Relaxed structures: MgGd3O

In MgGd3O, every Gd atom was replaced by Y, Nd or Lu. Each began in the structure of MgGd3O, and the atoms and the lattice relaxed within its symmetry.

MgGd3O (R-3m), spin-polarized, relaxed in HISS:
{"group": "R-3m", "cell": {"a": 6.909, "c": 8.544}, "sites": [["Gd", "9e", 0, 0.5, 0], ["Mg", "3a", 0, 0, 0], ["O", "3b", 0, 0, 0.5]]}

MgY3O (Pm-3m), relaxed in HISS:
{"group": "Pm-3m", "cell": {"a": 4.832}, "sites": [["Mg", "1a", 0, 0, 0], ["O", "1b", 0.5, 0.5, 0.5], ["Y", "3c", 0, 0.5, 0.5]]}

MgLu3O (R-3m), held on the lattice of MgGd3O, relaxed in PBEsol:
{"group": "R-3m", "cell": {"a": 6.801, "c": 8.366}, "sites": [["Lu", "9e", 0, 0.5, 0], ["Mg", "3a", 0, 0, 0], ["O", "3b", 0, 0, 0.5]]}

MgLu3O (R-3m), held on the lattice of MgGd3O, relaxed in r2SCAN:
{"group": "R-3m", "cell": {"a": 6.879, "c": 8.523}, "sites": [["Lu", "9e", 0, 0.5, 0], ["Mg", "3a", 0, 0, 0], ["O", "3b", 0, 0, 0.5]]}

MgLu3O (R-3m), held on the lattice of MgGd3O, relaxed in HSE06:
{"group": "R-3m", "cell": {"a": 6.902, "c": 8.544}, "sites": [["Lu", "9e", 0, 0.5, 0], ["Mg", "3a", 0, 0, 0], ["O", "3b", 0, 0, 0.5]]}

MgLu3O (R-3m), held on the lattice of MgGd3O, relaxed in HISS:
{"group": "R-3m", "cell": {"a": 6.91, "c": 8.545}, "sites": [["Lu", "9e", 0, 0.5, 0], ["Mg", "3a", 0, 0, 0], ["O", "3b", 0, 0, 0.5]]}
